Relaxed structures: InGaSSe

A uniaxial stress strained InGaSSe along [0001]. Positive strain is tensile. Indices refer to the conventional cell of the ordered crystal (P-6m2). The atoms and the rest of the lattice relaxed, so that the only stress is the imposed one.

InGaSSe (P-6m2), relaxed in PBE+D3(BJ) (VASP):
{"group": "P-6m2", "cell": {"a": 3.803, "c": 16.158}, "sites": [["Ga", "2h", "1/3", "2/3", 0.424], ["In", "2g", 0, 0, 0.086], ["S", "2g", 0, 0, 0.363], ["Se", "2h", "1/3", "2/3", 0.1735]]}

InGaSSe (P-6m2), -1% uniaxial strain along [0001], relaxed in PBE+D3(BJ) (VASP):
{"group": "P-6m2", "cell": {"a": 3.808, "c": 15.996}, "sites": [["Ga", "2h", "1/3", "2/3", 0.4234], ["In", "2g", 0, 0, 0.0867], ["S", "2g", 0, 0, 0.3621], ["Se", "2h", "1/3", "2/3", 0.1747]]}

InGaSSe (P-6m2), -2% uniaxial strain along [0001], relaxed in PBE+D3(BJ) (VASP):
{"group": "P-6m2", "cell": {"a": 3.813, "c": 15.835}, "sites": [["Ga", "2h", "1/3", "2/3", 0.4227], ["In", "2g", 0, 0, 0.0874], ["S", "2g", 0, 0, 0.3613], ["Se", "2h", "1/3", "2/3", 0.1759]]}

InGaSSe (P-6m2), -3% uniaxial strain along [0001], relaxed in PBE+D3(BJ) (VASP):
{"group": "P-6m2", "cell": {"a": 3.82, "c": 15.673}, "sites": [["Ga", "2h", "1/3", "2/3", 0.4221], ["In", "2g", 0, 0, 0.0881], ["S", "2g", 0, 0, 0.3606], ["Se", "2h", "1/3", "2/3", 0.177]]}

InGaSSe (P-6m2), -3% uniaxial strain along [0001], other dimensions held, relaxed in PBE+D3(BJ) (VASP):
{"group": "P-6m2", "cell": {"a": 3.803, "c": 15.673}, "sites": [["Ga", "2h", "1/3", "2/3", 0.4221], ["In", "2g", 0, 0, 0.088], ["S", "2g", 0, 0, 0.3602], ["Se", "2h", "1/3", "2/3", 0.1775]]}
